Relaxed structures: FeCo7

In FeCo7, one Fe atom in 4 was replaced by Mn, Ni or Ru. All runs used one cell of 32 atoms, in which the atoms and the lattice relaxed.

Mn substituting for Fe in FeCo7 (Fm-3m), 1 in 4, spin-polarized, relaxed in PBEsol:
{"group": "Pm-3m", "cell": {"a": 6.957}, "sites": [["Co", "1b", 0.5, 0.5, 0.5], ["Co", "3d", 0, 0, 0.5], ["Co", "12i", 0, 0.2505, 0.2505], ["Co", "12j", 0.2502, 0.2502, 0.5], ["Fe", "3c", 0, 0.5, 0.5], ["Mn", "1a", 0, 0, 0]]}

Mn substituting for Fe in FeCo7 (Fm-3m), 1 in 4, spin-polarized, relaxed in r2SCAN:
{"group": "Pm-3m", "cell": {"a": 7.062}, "sites": [["Co", "1b", 0.5, 0.5, 0.5], ["Co", "3d", 0, 0, 0.5], ["Co", "12i", 0, 0.2527, 0.2527], ["Co", "12j", 0.2507, 0.2507, 0.5], ["Fe", "3c", 0, 0.5, 0.5], ["Mn", "1a", 0, 0, 0]]}

Ni substituting for Fe in FeCo7 (Fm-3m), 1 in 4, spin-polarized, relaxed in PBEsol:
{"group": "Pm-3m", "cell": {"a": 6.954}, "sites": [["Co", "1b", 0.5, 0.5, 0.5], ["Co", "3d", 0, 0, 0.5], ["Co", "12i", 0, 0.2489, 0.2489], ["Co", "12j", 0.2499, 0.2499, 0.5], ["Fe", "3c", 0, 0.5, 0.5], ["Ni", "1a", 0, 0, 0]]}

Ni substituting for Fe in FeCo7 (Fm-3m), 1 in 4, spin-polarized, relaxed in r2SCAN:
{"group": "Pm-3m", "cell": {"a": 7.042}, "sites": [["Co", "1b", 0.5, 0.5, 0.5], ["Co", "3d", 0, 0, 0.5], ["Co", "12i", 0, 0.2473, 0.2473], ["Co", "12j", 0.2492, 0.2492, 0.5], ["Fe", "3c", 0, 0.5, 0.5], ["Ni", "1a", 0, 0, 0]]}

Ru substituting for Fe in FeCo7 (Fm-3m), 1 in 4, spin-polarized, relaxed in PBEsol:
{"group": "Pm-3m", "cell": {"a": 6.971}, "sites": [["Co", "1b", 0.5, 0.5, 0.5], ["Co", "3d", 0, 0, 0.5], ["Co", "12i", 0, 0.2522, 0.2522], ["Co", "12j", 0.2503, 0.2503, 0.5], ["Fe", "3c", 0, 0.5, 0.5], ["Ru", "1a", 0, 0, 0]]}

Ru substituting for Fe in FeCo7 (Fm-3m), 1 in 4, spin-polarized, relaxed in r2SCAN:
{"group": "Pm-3m", "cell": {"a": 7.076}, "sites": [["Co", "1b", 0.5, 0.5, 0.5], ["Co", "3d", 0, 0, 0.5], ["Co", "12i", 0, 0.2528, 0.2528], ["Co", "12j", 0.2503, 0.2503, 0.5], ["Fe", "3c", 0, 0.5, 0.5], ["Ru", "1a", 0, 0, 0]]}
